Relaxed structures: Mg2BeCdS4

In Mg2BeCdS4, every Cd atom was replaced by Zn or Hg. Each began in the structure of Mg2BeCdS4, and the atoms and the lattice relaxed within its symmetry.

Mg2BeZnS4 (R3m), relaxed in r2SCAN:
{"group": "R3m", "cell": {"a": 3.807, "c": 75.608}, "sites": [["Be", "3a", 0, 0, 0.2451], ["Be", "3a", 0, 0, 0.876], ["Mg", "3a", 0, 0, 0.1282], ["Mg", "3a", 0, 0, 0.3755], ["Mg", "3a", 0, 0, 0.6192], ["Mg", "3a", 0, 0, 0.9973], ["S", "3a", 0, 0, 0.0959], ["S", "3a", 0, 0, 0.2175], ["S", "3a", 0, 0, 0.3433], ["S", "3a", 0, 0, 0.474], ["S", "3a", 0, 0, 0.5868], ["S", "3a", 0, 0, 0.7212], ["S", "3a", 0, 0, 0.8484], ["S", "3a", 0, 0, 0.9651], ["Zn", "3a", 0, 0, 0.5046], ["Zn", "3a", 0, 0, 0.7519]]}

Mg2BeHgS4 (R3m), relaxed in r2SCAN:
{"group": "R3m", "cell": {"a": 3.898, "c": 77.798}, "sites": [["Be", "3a", 0, 0, 0.1207], ["Be", "3a", 0, 0, 0.753], ["Hg", "3a", 0, 0, 0.2511], ["Hg", "3a", 0, 0, 0.495], ["Mg", "3a", 0, 0, 0.0041], ["Mg", "3a", 0, 0, 0.3803], ["Mg", "3a", 0, 0, 0.6278], ["Mg", "3a", 0, 0, 0.8717], ["S", "3a", 0, 0, 0.0353], ["S", "3a", 0, 0, 0.1472], ["S", "3a", 0, 0, 0.2833], ["S", "3a", 0, 0, 0.4117], ["S", "3a", 0, 0, 0.5272], ["S", "3a", 0, 0, 0.6591], ["S", "3a", 0, 0, 0.7797], ["S", "3a", 0, 0, 0.9029]]}

Mg2BeZnS4 (R3m), held on the lattice of Mg2BeCdS4, relaxed in PBEsol:
{"group": "R3m", "cell": {"a": 3.869, "c": 77.329}, "sites": [["Be", "3a", 0, 0, 0.1243], ["Be", "3a", 0, 0, 0.7554], ["Mg", "3a", 0, 0, 0.0027], ["Mg", "3a", 0, 0, 0.3811], ["Mg", "3a", 0, 0, 0.6242], ["Mg", "3a", 0, 0, 0.8716], ["S", "3a", 0, 0, 0.035], ["S", "3a", 0, 0, 0.1516], ["S", "3a", 0, 0, 0.2784], ["S", "3a", 0, 0, 0.4136], ["S", "3a", 0, 0, 0.5257], ["S", "3a", 0, 0, 0.6566], ["S", "3a", 0, 0, 0.7827], ["S", "3a", 0, 0, 0.904], ["Zn", "3a", 0, 0, 0.248], ["Zn", "3a", 0, 0, 0.4953]]}

Mg2BeZnS4 (R3m), held on the lattice of Mg2BeCdS4, relaxed in r2SCAN:
{"group": "R3m", "cell": {"a": 3.891, "c": 77.641}, "sites": [["Be", "3a", 0, 0, 0.2448], ["Be", "3a", 0, 0, 0.8757], ["Mg", "3a", 0, 0, 0.1283], ["Mg", "3a", 0, 0, 0.3757], ["Mg", "3a", 0, 0, 0.6193], ["Mg", "3a", 0, 0, 0.9975], ["S", "3a", 0, 0, 0.0959], ["S", "3a", 0, 0, 0.2174], ["S", "3a", 0, 0, 0.3434], ["S", "3a", 0, 0, 0.474], ["S", "3a", 0, 0, 0.5868], ["S", "3a", 0, 0, 0.7213], ["S", "3a", 0, 0, 0.8483], ["S", "3a", 0, 0, 0.9652], ["Zn", "3a", 0, 0, 0.5045], ["Zn", "3a", 0, 0, 0.7518]]}
